Relaxed structures: Y3Co7Ni2

In Y3Co7Ni2, every Ni atom was replaced by Pd, Ir or Pt. Each began in the structure of Y3Co7Ni2, and the atoms and the lattice relaxed within its symmetry.

Y3Co7Ni2 (R-3m), spin-polarized, relaxed in r2SCAN (doubtful):
{"group": "R-3m", "cell": {"a": 4.927, "c": 24.793}, "sites": [["Co", "3b", 0, 0, 0.5], ["Co", "18h", 0.0049, 0.5024, 0.0809], ["Ni", "6c", 0, 0, 0.3317], ["Y", "3a", 0, 0, 0], ["Y", "6c", 0, 0, 0.14]]}

Y3Co7Ni2 (R-3m), spin-polarized, relaxed in HSE06 (doubtful):
{"group": "R-3m", "cell": {"a": 5.032, "c": 25.634}, "sites": [["Co", "3b", 0, 0, 0.5], ["Co", "18h", 0.0106, 0.5053, 0.0807], ["Ni", "6c", 0, 0, 0.326], ["Y", "3a", 0, 0, 0], ["Y", "6c", 0, 0, 0.1403]]}

Y3Co7Pd2 (R-3m), spin-polarized, relaxed in HSE06 (doubtful):
{"group": "R-3m", "cell": {"a": 5.113, "c": 26.48}, "sites": [["Co", "3b", 0, 0, 0.5], ["Co", "18h", 0.0138, 0.5069, 0.084], ["Pd", "6c", 0, 0, 0.3297], ["Y", "3a", 0, 0, 0], ["Y", "6c", 0, 0, 0.1413]]}

Y3Co7Ir2 (R-3m), spin-polarized, relaxed in HSE06 (doubtful):
{"group": "R-3m", "cell": {"a": 5.221, "c": 25.057}, "sites": [["Co", "3b", 0, 0, 0.5], ["Co", "18h", 0.014, 0.507, 0.0821], ["Ir", "6c", 0, 0, 0.3263], ["Y", "3a", 0, 0, 0], ["Y", "6c", 0, 0, 0.1392]]}
